Relaxed structures: Fe

Films of Fe were cut with (001), (110) or (111) faces. Each has the bulk's composition, and bare surfaces. The in-plane lattice was held at the bulk's, and all atoms relaxed.

The (001) surface of Fe (Im-3m), 11.2 Å film, spin-polarized, relaxed in PBEsol (VASP) (doubtful):
8
Lattice="2.7877 0 0 0 2.7877 0 0 0 22.8092" pbc="T T F"
Fe 1.394 1.394 6.523
Fe 0 0 7.898
Fe 1.394 1.394 9.315
Fe 0 0 10.713
Fe 1.394 1.394 12.096
Fe 0 0 13.495
Fe 1.394 1.394 14.911
Fe 0 0 16.286

The (111) surface of Fe (Im-3m), 10.5 Å film, spin-polarized, relaxed in PBEsol (VASP) (doubtful):
13
Lattice="3.9424 0 0 -1.9712 3.4142 0 0 0 22.7086" pbc="T T F"
Fe 0 2.276 6.648
Fe 1.971 1.138 7.412
Fe 0 0 8.073
Fe 0 2.276 8.952
Fe 1.971 1.138 9.762
Fe 0 0 10.542
Fe 0 2.276 11.354
Fe 1.971 1.138 12.167
Fe 0 0 12.947
Fe 0 2.276 13.757
Fe 1.971 1.138 14.636
Fe 0 0 15.297
Fe 0 2.276 16.06
